PbMgSeTe (Pmn21)

This crystal was modelled from HgZnSeTe (Pmn21; itself made from HgTe by substitution) by replacing Zn by Mg, then replacing Hg by Pb.

How was it computed?
Structure relaxed by r2SCAN in the program VASP. Relaxed separately: the hybrid HSE06 (VASP) and PBEsol (VASP).

Computing times, on virtual CPUs of a shared Intel Xeon server
Method | k-points | One run
r2SCAN (VASP) | 6×3×4 | not given
r2SCAN (GPAW) | 6×3×4 | 6.1 min on 6 CPUs
PBEsol (VASP) | 6×3×4 | not given
SCAN (GPAW) | 6×3×4 | 4.2 min on 4 CPUs
LMBJ (VASP) | 6×3×4 | not given
LC-ωPBE (VASP) | 3×2×3 | not given
HSE06 (VASP) | 4×2×3 | not given
One run is the wall time to compute the 8-atom cell from scratch, at fixed geometry with those k-points, plus any analysis of its bands, orbitals and charges, which differs between methods. Semilocal runs correct the energies, forces and stresses of HSE06 (VASP) for a coarse k-mesh, and a single run's time leaves them out.

The cell's proportions changed by 74% as it relaxed. Spin-orbit coupling is left out of the properties listed below, though the crystal holds Pb and Te. The HSE06 k-mesh is coarse, which can put its gap about 0.05 eV off.

Where are the atoms?
The crystal is orthorhombic (Pmn21). Its primitive cell in extended XYZ format, in Å:
8
Lattice="4.4836 0 0 0 11.3063 0 0 0 4.9275" pbc="T T T"
Mg 0 6.791 0.052
Mg 2.242 4.516 2.516
Se 0 4.524 3.792
Se 2.242 6.782 1.328
Te 0 9.516 4.072
Te 2.242 1.79 1.609
Pb 0 1.644 4.402
Pb 2.242 9.662 1.938

What does the calculation predict?
Property | Method and value
Band gap (eV) | r2SCAN gives 1.45, HSE06 gives 1.60, PBEsol gives 0.94
Formation energy (eV/atom) | r2SCAN gives −0.896, HSE06 gives −0.850, PBEsol gives −0.708
Volume per atom (Å³) | r2SCAN gives 31.22, HSE06 gives 30.97, PBEsol gives 29.43
Bulk modulus (GPa) | r2SCAN gives 26, PBEsol gives 37

In r2SCAN the gap is indirect; the valence edge is mainly Te p and Pb s. LC-ωPBE typically makes a semiconductor's gap 4.5 eV too wide. The hybrid LC-ωPBE in the program VASP disagrees on the band gap, giving 5.77 eV.

What is known of its stability?
At 0 K, PBEsol finds no imaginary vibration at the zone centre.